Relaxed structures: Ta3MoC2

One point defect at a time was put into Ta3MoC2: C vacancy (next to 3 Mo and 3 Ta); Ta vacancy (site 1 of 3); C interstitial. The perfect cell has 24 atoms. Its lattice was held, and the atoms relaxed.

Ta3MoC2 (P3m1), relaxed in r2SCAN (VASP):
{"group": "P3m1", "cell": {"a": 3.105, "c": 9.705}, "sites": [["C", "1c", "2/3", "1/3", 0.003], ["C", "1c", "2/3", "1/3", 0.4943], ["Mo", "1b", "1/3", "2/3", 0.375], ["Ta", "1a", 0, 0, 0.1318], ["Ta", "1a", 0, 0, 0.6219], ["Ta", "1b", "1/3", "2/3", 0.8739]]}

A neutral C vacancy (next to 3 Mo and 3 Ta) in Ta3MoC2 (P3m1), 24-atom cell, relaxed in r2SCAN (VASP):
{"group": "P3m1", "cell": {"a": 6.209, "c": 9.705}, "sites": [["C", "1a", 0, 0, 0.9969], ["C", "3d", 0.5001, 0.0001, 0.9962], ["C", "3d", 0.5012, 0.0023, 0.5057], ["Mo", "1b", "1/3", "2/3", 0.6239], ["Mo", "3d", 0.3428, 0.1714, 0.627], ["Ta", "1b", "1/3", "2/3", 0.1275], ["Ta", "1c", "2/3", "1/3", 0.3772], ["Ta", "1c", "2/3", "1/3", 0.8626], ["Ta", "3d", 0.166, 0.3321, 0.3795], ["Ta", "3d", 0.1661, 0.3322, 0.8673], ["Ta", "3d", 0.3337, 0.1668, 0.1263]]}

A neutral C vacancy (next to 3 Mo and 3 Ta) in Ta3MoC2 (P3m1), 24-atom cell, relaxed in PBEsol (Quantum ESPRESSO):
{"group": "P3m1", "cell": {"a": 6.169, "c": 9.646}, "sites": [["C", "1a", 0, 0, 0.9969], ["C", "3d", 0.0001, 0.5, 0.9961], ["C", "3d", 0.5009, 0.0018, 0.5062], ["Mo", "1b", "1/3", "2/3", 0.6233], ["Mo", "3d", 0.3417, 0.1709, 0.6267], ["Ta", "1b", "1/3", "2/3", 0.1273], ["Ta", "1c", "2/3", "1/3", 0.3782], ["Ta", "1c", "2/3", "1/3", 0.8632], ["Ta", "3d", 0.1657, 0.3314, 0.3793], ["Ta", "3d", 0.1662, 0.3323, 0.8674], ["Ta", "3d", 0.3336, 0.1668, 0.126]]}

A neutral Ta vacancy (site 1 of 3) in Ta3MoC2 (P3m1), 24-atom cell, relaxed in r2SCAN (VASP):
{"group": "P3m1", "cell": {"a": 6.209, "c": 9.705}, "sites": [["C", "1b", "1/3", "2/3", 0.5089], ["C", "1b", "1/3", "2/3", 0.9943], ["C", "3d", 0.3345, 0.1673, 0.5045], ["C", "3d", 0.3437, 0.1719, 0.9998], ["Mo", "1c", "2/3", "1/3", 0.6276], ["Mo", "3d", 0.1659, 0.3318, 0.6237], ["Ta", "1a", 0, 0, 0.3761], ["Ta", "1c", "2/3", "1/3", 0.1346], ["Ta", "3d", 0.0011, 0.5005, 0.3786], ["Ta", "3d", 0.1633, 0.3266, 0.1205], ["Ta", "3d", 0.5018, 0.0037, 0.8696]]}

A neutral Ta vacancy (site 1 of 3) in Ta3MoC2 (P3m1), 24-atom cell, relaxed in PBEsol (Quantum ESPRESSO):
{"group": "P3m1", "cell": {"a": 6.169, "c": 9.646}, "sites": [["C", "1b", "1/3", "2/3", 0.5093], ["C", "1b", "1/3", "2/3", 0.9947], ["C", "3d", 0.3343, 0.1671, 0.5054], ["C", "3d", 0.3425, 0.1713, 0.9989], ["Mo", "1c", "2/3", "1/3", 0.6262], ["Mo", "3d", 0.1661, 0.3321, 0.6237], ["Ta", "1a", 0, 0, 0.3772], ["Ta", "1c", "2/3", "1/3", 0.1339], ["Ta", "3d", 0.001, 0.5005, 0.3788], ["Ta", "3d", 0.1635, 0.3269, 0.1207], ["Ta", "3d", 0.5018, 0.0035, 0.8693]]}

A neutral C interstitial in Ta3MoC2 (P3m1), 24-atom cell, relaxed in r2SCAN (VASP):
{"group": "P3m1", "cell": {"a": 6.209, "c": 9.705}, "sites": [["C", "1c", "2/3", "1/3", 0.2501], ["C", "1c", "2/3", "1/3", 0.5192], ["C", "1c", "2/3", "1/3", 0.9839], ["C", "3d", 0.1651, 0.3302, 0.9955], ["C", "3d", 0.1677, 0.3355, 0.5069], ["Mo", "1a", 0, 0, 0.6261], ["Mo", "3d", 0.0005, 0.5003, 0.6267], ["Ta", "1a", 0, 0, 0.1278], ["Ta", "1b", "1/3", "2/3", 0.3777], ["Ta", "1b", "1/3", "2/3", 0.8691], ["Ta", "3d", 0.3318, 0.1659, 0.8667], ["Ta", "3d", 0.3364, 0.1682, 0.3811], ["Ta", "3d", 0.5019, 0.0038, 0.1226]]}

A neutral C interstitial in Ta3MoC2 (P3m1), 24-atom cell, relaxed in PBEsol (Quantum ESPRESSO):
{"group": "P3m1", "cell": {"a": 6.169, "c": 9.646}, "sites": [["C", "1c", "2/3", "1/3", 0.2503], ["C", "1c", "2/3", "1/3", 0.5189], ["C", "1c", "2/3", "1/3", 0.9849], ["C", "3d", 0.1649, 0.3298, 0.9956], ["C", "3d", 0.1679, 0.3359, 0.5075], ["Mo", "1a", 0, 0, 0.6253], ["Mo", "3d", 0.0009, 0.5005, 0.6262], ["Ta", "1a", 0, 0, 0.1273], ["Ta", "1b", "1/3", "2/3", 0.3781], ["Ta", "1b", "1/3", "2/3", 0.8692], ["Ta", "3d", 0.3316, 0.1658, 0.8665], ["Ta", "3d", 0.3363, 0.1682, 0.3815], ["Ta", "3d", 0.5018, 0.0036, 0.122]]}
